Relaxed structures: Os

Films of Os with (10-10) faces were cut to different thicknesses. Each has the bulk's composition, and bare surfaces. The in-plane lattice was held at the bulk's, and all atoms relaxed.

The (10-10) surface of Os (P63/mmc), 7.1 Å film, relaxed in PBEsol (VASP):
6
Lattice="2.7283 0 0 0 4.3143 0 0 0 18.512" pbc="T T F"
Os 1.364 3.236 6.633
Os 0 1.079 7.272
Os 0 3.236 8.897
Os 1.364 1.079 9.615
Os 1.364 3.236 11.24
Os 0 1.079 11.879

The (10-10) surface of Os (P63/mmc), 9.4 Å film, relaxed in PBEsol (VASP):
8
Lattice="2.7283 0 0 0 4.3143 0 0 0 20.8743" pbc="T T F"
Os 1.364 3.236 6.621
Os 0 1.079 7.273
Os 0 3.236 8.85
Os 1.364 1.079 9.624
Os 1.364 3.236 11.25
Os 0 1.079 12.024
Os 0 3.236 13.602
Os 1.364 1.079 14.253

The (10-10) surface of Os (P63/mmc), 11.8 Å film, relaxed in PBEsol (VASP):
10
Lattice="2.7283 0 0 0 4.3143 0 0 0 23.2366" pbc="T T F"
Os 1.364 3.236 6.616
Os 0 1.079 7.278
Os 0 3.236 8.857
Os 1.364 1.079 9.634
Os 1.364 3.236 11.225
Os 0 1.079 12.012
Os 0 3.236 13.602
Os 1.364 1.079 14.38
Os 1.364 3.236 15.959
Os 0 1.079 16.621

The (10-10) surface of Os (P63/mmc), 14.2 Å film, relaxed in PBEsol (VASP):
12
Lattice="2.7283 0 0 0 4.3143 0 0 0 25.5989" pbc="T T F"
Os 1.364 3.236 6.615
Os 0 1.079 7.273
Os 0 3.236 8.85
Os 1.364 1.079 9.636
Os 1.364 3.236 11.231
Os 0 1.079 12.018
Os 0 3.236 13.581
Os 1.364 1.079 14.368
Os 1.364 3.236 15.963
Os 0 1.079 16.749
Os 0 3.236 18.326
Os 1.364 1.079 18.984
